Relaxed structures: Pb3GeSSe2Te

A uniaxial stress strained a sheet of Pb3GeSSe2Te along a shortest lattice vector. Positive strain is tensile. The atoms and the rest of the lattice relaxed, so that the only stress is the imposed one.

A sheet of Pb3GeSSe2Te, -0.75% uniaxial strain along a shortest lattice vector, relaxed in PBE (VASP) (doubtful):
8
Lattice="0 -8.7448 0 4.3018 0 0 0 0 16.0586" pbc="T T F"
Se 0 -7.597 6.487
Pb 2.151 -5.454 6.476
Pb 2.151 -1.181 6.633
S 0 -3.21 6.691
Ge 0 -3.397 9.079
Pb 0 -7.568 9.334
Se 2.151 -5.217 9.266
Te 2.151 -1.169 9.634

A sheet of Pb3GeSSe2Te, +0.75% uniaxial strain along a shortest lattice vector, relaxed in PBE (VASP):
8
Lattice="0 -8.6596 0 4.3668 0 0 0 0 16.0586" pbc="T T F"
Se 0 -7.535 6.481
Pb 2.183 -5.384 6.489
Pb 2.183 -1.151 6.627
S 0 -3.191 6.696
Ge 0 -3.35 9.08
Pb 0 -7.477 9.325
Se 2.183 -5.191 9.276
Te 2.183 -1.173 9.625

A sheet of Pb3GeSSe2Te, +1.5% uniaxial strain along a shortest lattice vector, relaxed in PBE (VASP):
8
Lattice="0 -8.6207 0 4.3994 0 0 0 0 16.0586" pbc="T T F"
Se 0 -7.513 6.476
Pb 2.2 -5.343 6.502
Pb 2.2 -1.129 6.618
S 0 -3.189 6.7
Ge 0 -3.317 9.084
Pb 0 -7.427 9.318
Se 2.2 -5.193 9.289
Te 2.2 -1.186 9.613

A sheet of Pb3GeSSe2Te, +1.5% uniaxial strain along a shortest lattice vector, other dimensions held, relaxed in PBE (VASP) (doubtful):
8
Lattice="0 -8.7003 0 4.3994 0 0 0 0 16.0586" pbc="T T F"
Se 0 -7.556 6.488
Pb 2.2 -5.441 6.482
Pb 2.2 -1.184 6.635
S 0 -3.188 6.699
Ge 0 -3.381 9.077
Pb 0 -7.527 9.33
Se 2.2 -5.188 9.261
Te 2.2 -1.149 9.627
